Relaxed structures: ZrMo4

Films of ZrMo4 with (100) faces were cut to different thicknesses. Each has the bulk's composition, and bare surfaces. Indices refer to the conventional cell of the ordered crystal (I4/m). On the cubic axes of the simpler crystal in which Zr and Mo aren't told apart, (100) is of the type {210}. The in-plane lattice was held at the bulk's, and all atoms relaxed.

ZrMo4 (I4/m), relaxed in r2SCAN+rVV10:
{"group": "I4/m", "cell": {"a": 7.202, "c": 3.189}, "sites": [["Mo", "8h", 0.1024, 0.6907, 0.5], ["Zr", "2a", 0, 0, 0]]}

The (100) surface of ZrMo4 (I4/m), 3.6 Å film, relaxed in r2SCAN:
5
Lattice="3.197 0 0 0 7.2215 0 0 0 15.7424" pbc="T T F"
Mo 1.599 1.085 6.893
Mo 0 5.927 7.077
Zr 1.599 3.611 7.871
Mo 0 1.294 8.665
Mo 1.599 6.136 8.849

The (100) surface of ZrMo4 (I4/m), 3.6 Å film, relaxed in PBEsol:
5
Lattice="3.1718 0 0 0 7.163 0 0 0 15.7424" pbc="T T F"
Mo 1.586 1.058 6.891
Mo 0 5.871 7.074
Zr 1.586 3.582 7.871
Mo 0 1.292 8.669
Mo 1.586 6.105 8.852

The (100) surface of ZrMo4 (I4/m), 3.6 Å film, relaxed in r2SCAN+rVV10:
5
Lattice="3.1885 0 0 0 7.2028 0 0 0 15.7424" pbc="T T F"
Mo 1.594 1.079 6.89
Mo 0 5.912 7.073
Zr 1.594 3.601 7.871
Mo 0 1.291 8.669
Mo 1.594 6.124 8.852

The (100) surface of ZrMo4 (I4/m), 7.2 Å film, relaxed in r2SCAN:
10
Lattice="3.197 0 0 0 7.2215 0 0 0 19.324" pbc="T T F"
Mo 1.599 0.71 6.798
Mo 0 6.026 7.252
Zr 1.599 3.709 7.587
Mo 0 1.399 8.679
Mo 1.599 6.478 9.372
Mo 0 4.354 9.952
Mo 1.599 2.212 10.645
Zr 0 7.123 11.737
Mo 1.599 4.806 12.072
Mo 0 2.9 12.526

The (100) surface of ZrMo4 (I4/m), 7.2 Å film, relaxed in PBEsol:
10
Lattice="3.1718 0 0 0 7.163 0 0 0 19.324" pbc="T T F"
Mo 1.586 0.7 6.808
Mo 0 5.963 7.271
Zr 1.586 3.666 7.604
Mo 0 1.393 8.688
Mo 1.586 6.428 9.373
Mo 0 4.316 9.951
Mo 1.586 2.189 10.636
Zr 0 7.078 11.72
Mo 1.586 4.782 12.053
Mo 0 2.882 12.516

The (100) surface of ZrMo4 (I4/m), 7.2 Å film, relaxed in r2SCAN+rVV10:
10
Lattice="3.1885 0 0 0 7.2028 0 0 0 19.324" pbc="T T F"
Mo 1.594 0.71 6.798
Mo 0 6.008 7.254
Zr 1.594 3.695 7.588
Mo 0 1.395 8.682
Mo 1.594 6.462 9.373
Mo 0 4.343 9.951
Mo 1.594 2.206 10.642
Zr 0 7.109 11.736
Mo 1.594 4.796 12.07
Mo 0 2.891 12.526

The (100) surface of ZrMo4 (I4/m), 10.7 Å film, relaxed in r2SCAN:
15
Lattice="3.197 0 0 0 7.2215 0 0 0 22.9055" pbc="T T F"
Mo 1.599 0.706 6.768
Mo 0 6.003 7.219
Zr 1.599 3.681 7.613
Mo 0 1.43 8.666
Mo 1.599 6.44 9.275
Mo 0 4.323 10.029
Mo 1.599 2.261 10.715
Zr 0 0 11.453
Mo 1.599 4.96 12.19
Mo 0 2.899 12.876
Mo 1.599 0.782 13.63
Mo 0 5.792 14.24
Zr 1.599 3.54 15.292
Mo 0 1.219 15.686
Mo 1.599 6.515 16.138

The (100) surface of ZrMo4 (I4/m), 10.7 Å film, relaxed in PBEsol:
15
Lattice="3.1718 0 0 0 7.163 0 0 0 22.9055" pbc="T T F"
Mo 1.586 0.689 6.797
Mo 0 5.937 7.253
Zr 1.586 3.644 7.648
Mo 0 1.422 8.685
Mo 1.586 6.387 9.299
Mo 0 4.284 10.036
Mo 1.586 2.238 10.723
Zr 0 0 11.453
Mo 1.586 4.925 12.183
Mo 0 2.879 12.87
Mo 1.586 0.776 13.607
Mo 0 5.741 14.22
Zr 1.586 3.519 15.258
Mo 0 1.226 15.653
Mo 1.586 6.474 16.108

The (100) surface of ZrMo4 (I4/m), 10.7 Å film, relaxed in r2SCAN+rVV10:
15
Lattice="3.1885 0 0 0 7.2028 0 0 0 22.9055" pbc="T T F"
Mo 1.594 0.708 6.772
Mo 0 5.986 7.225
Zr 1.594 3.67 7.617
Mo 0 1.427 8.673
Mo 1.594 6.424 9.28
Mo 0 4.311 10.031
Mo 1.594 2.254 10.718
Zr 0 0 11.453
Mo 1.594 4.949 12.188
Mo 0 2.891 12.875
Mo 1.594 0.779 13.625
Mo 0 5.776 14.232
Zr 1.594 3.533 15.288
Mo 0 1.217 15.681
Mo 1.594 6.495 16.134

The (100) surface of ZrMo4 (I4/m), 14.3 Å film, relaxed in r2SCAN:
20
Lattice="3.197 0 0 0 7.2215 0 0 0 26.4871" pbc="T T F"
Mo 1.599 0.713 6.749
Mo 0 6.014 7.196
Zr 1.599 3.692 7.604
Mo 0 1.435 8.652
Mo 1.599 6.455 9.266
Mo 0 4.338 9.991
Mo 1.599 2.261 10.697
Zr 0 7.214 11.466
Mo 1.599 4.987 12.168
Mo 0 2.886 12.797
Mo 1.599 0.725 13.69
Mo 0 5.846 14.319
Zr 1.599 3.619 15.021
Mo 0 1.35 15.79
Mo 1.599 6.494 16.496
Mo 0 4.377 17.222
Mo 1.599 2.176 17.835
Zr 0 7.14 18.883
Mo 1.599 4.818 19.291
Mo 0 2.898 19.738

The (100) surface of ZrMo4 (I4/m), 14.3 Å film, relaxed in PBEsol:
20
Lattice="3.1718 0 0 0 7.163 0 0 0 26.4871" pbc="T T F"
Mo 1.586 0.694 6.79
Mo 0 5.949 7.243
Zr 1.586 3.655 7.654
Mo 0 1.426 8.685
Mo 1.586 6.403 9.302
Mo 0 4.298 10.014
Mo 1.586 2.237 10.719
Zr 0 7.155 11.481
Mo 1.586 4.953 12.174
Mo 0 2.865 12.808
Mo 1.586 0.716 13.679
Mo 0 5.792 14.313
Zr 1.586 3.59 15.006
Mo 0 1.344 15.768
Mo 1.586 6.447 16.474
Mo 0 4.341 17.185
Mo 1.586 2.156 17.802
Zr 0 7.09 18.833
Mo 1.586 4.795 19.244
Mo 0 2.888 19.697

The (100) surface of ZrMo4 (I4/m), 14.3 Å film, relaxed in r2SCAN+rVV10:
20
Lattice="3.1885 0 0 0 7.2028 0 0 0 26.4871" pbc="T T F"
Mo 1.594 0.713 6.758
Mo 0 5.997 7.206
Zr 1.594 3.68 7.612
Mo 0 1.431 8.664
Mo 1.594 6.438 9.275
Mo 0 4.326 9.997
Mo 1.594 2.254 10.704
Zr 0 7.195 11.47
Mo 1.594 4.975 12.171
Mo 0 2.879 12.8
Mo 1.594 0.723 13.687
Mo 0 5.829 14.316
Zr 1.594 3.609 15.017
Mo 0 1.348 15.783
Mo 1.594 6.478 16.49
Mo 0 4.366 17.212
Mo 1.594 2.17 17.823
Zr 0 7.124 18.875
Mo 1.594 4.807 19.281
Mo 0 2.888 19.729
